Relaxed structures: SnGeSi

Films of SnGeSi were cut with (001), (100) or (110) faces. Hydrogen caps every broken bond. Indices refer to the conventional cell of the ordered crystal (C2/m). The in-plane lattice was held at the bulk's, and all atoms relaxed.

SnGeSi (C2/m), relaxed in PBE (CP2K):
{"group": "C2/m", "cell": {"a": 13.897, "b": 4.235, "c": 5.979, "beta": 115.23}, "sites": [["Ge", "4i", 0.2414, 0.5, 0.1079], ["Si", "4i", 0.0816, 0.5, 0.1791], ["Sn", "4i", 0.091, 0, 0.4459]]}

The (001) surface of SnGeSi (C2/m), 10.6 Å film, hydrogen-capped, relaxed in PBEsol (GPAW):
18
Lattice="4.1715 0 0 -2.0858 6.8521 0 0 0 26.2255" pbc="T T F"
H 2.086 2.852 6.811
H 2.086 5.598 7.305
Sn 2.086 4.047 8.053
H 0 0.674 8.484
Si 0 3.682 9.501
Ge 0 1.309 9.92
Ge 2.086 0.539 11.039
Si 0 5.018 11.425
Sn 2.086 4.468 12.833
Sn 2.086 1.716 13.392
Si 0 1.166 14.8
Ge 2.086 5.645 15.186
Ge 0 4.875 16.305
Si 0 2.502 16.725
H 0 5.51 17.742
Sn 2.086 2.136 18.173
H 2.086 0.586 18.921
H 2.086 3.332 19.414

The (001) surface of SnGeSi (C2/m), 10.6 Å film, hydrogen-capped, relaxed in PBE (CP2K):
18
Lattice="4.2349 0 0 -2.1174 6.9488 0 0 0 26.2255" pbc="T T F"
H 2.117 2.899 6.731
H 2.117 5.649 7.225
Sn 2.117 4.096 7.978
H 0 0.714 8.467
Si 0 3.737 9.449
Ge 0 1.345 9.893
Ge 2.117 0.543 11.02
Si 0 5.089 11.379
Sn 2.117 4.535 12.809
Sn 2.117 1.736 13.416
Si 0 1.182 14.847
Ge 2.117 5.728 15.205
Ge 0 4.926 16.332
Si 0 2.534 16.776
H 0 5.557 17.759
Sn 2.117 2.175 18.247
H 2.117 0.622 19
H 2.117 3.372 19.494

The (100) surface of SnGeSi (C2/m), 12.4 Å film, hydrogen-capped, relaxed in PBE (CP2K):
16
Lattice="4.2349 0 0 0 5.9793 0 0 0 25.9409" pbc="T T F"
H 0 2.864 6.408
H 2.117 0.208 6.532
Sn 0 3.864 7.829
Si 2.117 5.372 7.793
Ge 2.117 0.786 9.76
Ge 0 2.183 9.926
Sn 2.117 5.089 11.841
Si 0 3.553 11.944
Si 0 2.371 13.997
Sn 2.117 0.835 14.1
Ge 0 3.741 16.015
Ge 2.117 5.138 16.181
Si 2.117 0.552 18.147
Sn 0 2.06 18.112
H 2.117 5.716 19.409
H 0 3.061 19.533

The (110) surface of SnGeSi (C2/m), 7.9 Å film, hydrogen-capped, relaxed in PBEsol (GPAW):
20
Lattice="5.8859 -0.0022 0 -2.9183 6.5411 0 0 0 22.9116" pbc="T T F"
H 2.015 4.589 6.676
H 3.085 0.1 7.005
H 4.138 3.218 7.438
Sn 0.958 5.342 7.812
H 1.424 1.359 7.975
Ge -0.775 3.55 8.62
Si 0.561 1.643 9.183
Si 2.366 6.231 9.784
Ge 3.733 4.37 10.468
Sn 2.106 2.393 11.11
Sn 3.778 0.266 11.802
Ge -0.766 4.83 12.443
Si 0.601 2.969 13.127
Si 5.324 1.016 13.729
Ge -2.144 5.652 14.292
H 4.461 1.3 14.936
Sn 2.008 3.858 15.1
H -1.172 5.982 15.473
H 2.8 2.559 15.907
H 0.952 4.611 16.236

The (110) surface of SnGeSi (C2/m), 7.9 Å film, hydrogen-capped, relaxed in PBE (CP2K):
20
Lattice="5.9793 0.0002 0 -2.9619 6.633 0 0 0 22.9116" pbc="T T F"
H 2.045 4.664 6.611
H 3.148 0.078 6.949
H 4.25 3.271 7.409
Sn 0.989 5.414 7.757
H 1.408 1.387 7.963
Ge -0.774 3.597 8.593
Si 0.554 1.664 9.168
Si 2.412 6.326 9.758
Ge 3.794 4.444 10.45
Sn 2.136 2.431 11.107
Sn 3.843 0.268 11.805
Ge -0.776 4.888 12.461
Si 0.605 3.006 13.153
Si 5.426 1.035 13.744
Ge -2.188 5.735 14.319
H 4.571 1.312 14.948
Sn 2.028 3.918 15.155
H -1.233 6.061 15.503
H 2.831 2.621 15.962
H 0.972 4.668 16.3
